Relaxed structures: Sr2TaNbO6

One point defect at a time was put into Sr2TaNbO6: Nb-on-Sr antisite; Ta vacancy; Nb-on-Ta antisite. The perfect cell has 40 atoms. Its lattice was held, and the atoms relaxed.

Sr2TaNbO6 (P4/mmm), relaxed in r2SCAN:
{"group": "P4/mmm", "cell": {"a": 4.033, "c": 8.08}, "sites": [["Nb", "1d", 0.5, 0.5, 0.5], ["O", "2e", 0, 0.5, 0.5], ["O", "2f", 0, 0.5, 0], ["O", "2h", 0.5, 0.5, 0.2453], ["Sr", "2g", 0, 0, 0.2563], ["Ta", "1c", 0.5, 0.5, 0]]}

Sr2TaNbO6 (P4/mmm), relaxed in PBEsol:
{"group": "P4/mmm", "cell": {"a": 4.018, "c": 8.041}, "sites": [["Nb", "1d", 0.5, 0.5, 0.5], ["O", "2e", 0, 0.5, 0.5], ["O", "2f", 0, 0.5, 0], ["O", "2h", 0.5, 0.5, 0.2465], ["Sr", "2g", 0, 0, 0.2564], ["Ta", "1c", 0.5, 0.5, 0]]}

A neutral Nb-on-Sr antisite in Sr2TaNbO6 (P4/mmm), 40-atom cell, relaxed in r2SCAN:
{"group": "I4mm", "cell": {"a": 8.067, "c": 16.16}, "sites": [["Nb", "2a", 0, 0, 0.219], ["Nb", "8c", 0.2469, 0.2469, 0.2471], ["O", "8c", 0.2332, 0.2332, 0.62], ["O", "8c", 0.2414, 0.2414, 0.3757], ["O", "8d", 0, 0.2463, 0.7582], ["O", "8d", 0, 0.254, 0.9945], ["O", "8d", 0, 0.256, 0.4977], ["O", "8d", 0, 0.2721, 0.2309], ["Sr", "2a", 0, 0, 0.4026], ["Sr", "2a", 0, 0, 0.6343], ["Sr", "2a", 0, 0, 0.8704], ["Sr", "4b", 0, 0.5, 0.1195], ["Sr", "4b", 0, 0.5, 0.3708], ["Ta", "8c", 0.2476, 0.2476, 0.9992]]}

A neutral Nb-on-Sr antisite in Sr2TaNbO6 (P4/mmm), 40-atom cell, relaxed in PBEsol:
{"group": "I4mm", "cell": {"a": 8.035, "c": 16.082}, "sites": [["Nb", "2a", 0, 0, 0.2193], ["Nb", "8c", 0.2473, 0.2473, 0.2471], ["O", "8c", 0.2327, 0.2327, 0.6205], ["O", "8c", 0.2411, 0.2411, 0.3751], ["O", "8d", 0, 0.2462, 0.7583], ["O", "8d", 0, 0.2541, 0.9944], ["O", "8d", 0, 0.2561, 0.4976], ["O", "8d", 0, 0.2705, 0.2308], ["Sr", "2a", 0, 0, 0.4033], ["Sr", "2a", 0, 0, 0.6341], ["Sr", "2a", 0, 0, 0.8707], ["Sr", "4b", 0, 0.5, 0.1194], ["Sr", "4b", 0, 0.5, 0.3713], ["Ta", "8c", 0.2478, 0.2478, 0.999]]}

A neutral Ta vacancy in Sr2TaNbO6 (P4/mmm), 40-atom cell, relaxed in r2SCAN:
{"group": "I4/mmm", "cell": {"a": 8.067, "c": 16.16}, "sites": [["Nb", "4d", 0, 0.5, 0.25], ["Nb", "4e", 0, 0, 0.245], ["O", "4e", 0, 0, 0.1214], ["O", "4e", 0, 0, 0.3638], ["O", "8g", 0, 0.5, 0.1248], ["O", "8i", 0, 0.2481, 0], ["O", "8j", 0, 0.2627, 0.5], ["O", "16n", 0, 0.2514, 0.2486], ["Sr", "16m", 0.2248, 0.2248, 0.3836], ["Ta", "2a", 0, 0, 0], ["Ta", "4c", 0, 0.5, 0]]}

A neutral Ta vacancy in Sr2TaNbO6 (P4/mmm), 40-atom cell, relaxed in PBEsol:
{"group": "I4/mmm", "cell": {"a": 8.035, "c": 16.082}, "sites": [["Nb", "4d", 0, 0.5, 0.25], ["Nb", "4e", 0, 0, 0.2453], ["O", "4e", 0, 0, 0.122], ["O", "4e", 0, 0, 0.3651], ["O", "8g", 0, 0.5, 0.125], ["O", "8i", 0, 0.2484, 0], ["O", "8j", 0, 0.2611, 0.5], ["O", "16n", 0, 0.2512, 0.2494], ["Sr", "16m", 0.2235, 0.2235, 0.3839], ["Ta", "2a", 0, 0, 0], ["Ta", "4c", 0, 0.5, 0]]}

A neutral Nb-on-Ta antisite in Sr2TaNbO6 (P4/mmm), 40-atom cell, relaxed in r2SCAN:
{"group": "I4/mmm", "cell": {"a": 8.067, "c": 16.16}, "sites": [["Nb", "2b", 0, 0, 0.5], ["Nb", "4d", 0, 0.5, 0.25], ["Nb", "4e", 0, 0, 0.2499], ["O", "4e", 0, 0, 0.1227], ["O", "4e", 0, 0, 0.3758], ["O", "8g", 0, 0.5, 0.1231], ["O", "8i", 0, 0.2495, 0], ["O", "8j", 0, 0.2529, 0.5], ["O", "16n", 0, 0.2502, 0.2498], ["Sr", "16m", 0.2483, 0.2483, 0.3728], ["Ta", "2a", 0, 0, 0], ["Ta", "4c", 0, 0.5, 0]]}

A neutral Nb-on-Ta antisite in Sr2TaNbO6 (P4/mmm), 40-atom cell, relaxed in PBEsol:
{"group": "I4/mmm", "cell": {"a": 8.035, "c": 16.082}, "sites": [["Nb", "2b", 0, 0, 0.5], ["Nb", "4d", 0, 0.5, 0.25], ["Nb", "4e", 0, 0, 0.2499], ["O", "4e", 0, 0, 0.1233], ["O", "4e", 0, 0, 0.3756], ["O", "8g", 0, 0.5, 0.1236], ["O", "8i", 0, 0.2496, 0], ["O", "8j", 0, 0.2521, 0.5], ["O", "16n", 0, 0.2502, 0.2499], ["Sr", "16m", 0.2483, 0.2483, 0.3727], ["Ta", "2a", 0, 0, 0], ["Ta", "4c", 0, 0.5, 0]]}
